Relaxed structures: CdTe

In CdTe, every Cd atom was replaced by Be or Zn. Each began in the structure of CdTe, and the atoms and the lattice relaxed within its symmetry.

CdTe (F-43m), relaxed in PBE+D4 (VASP):
{"group": "F-43m", "cell": {"a": 6.517}, "sites": [["Cd", "4a", 0, 0, 0], ["Te", "4c", 0.25, 0.25, 0.25]]}

BeTe (F-43m), relaxed in PBE+D4 (VASP):
{"group": "F-43m", "cell": {"a": 5.596}, "sites": [["Be", "4a", 0, 0, 0], ["Te", "4c", 0.25, 0.25, 0.25]]}

ZnTe (F-43m), relaxed in PBE+D4 (VASP):
{"group": "F-43m", "cell": {"a": 6.088}, "sites": [["Te", "4c", 0.25, 0.25, 0.25], ["Zn", "4a", 0, 0, 0]]}
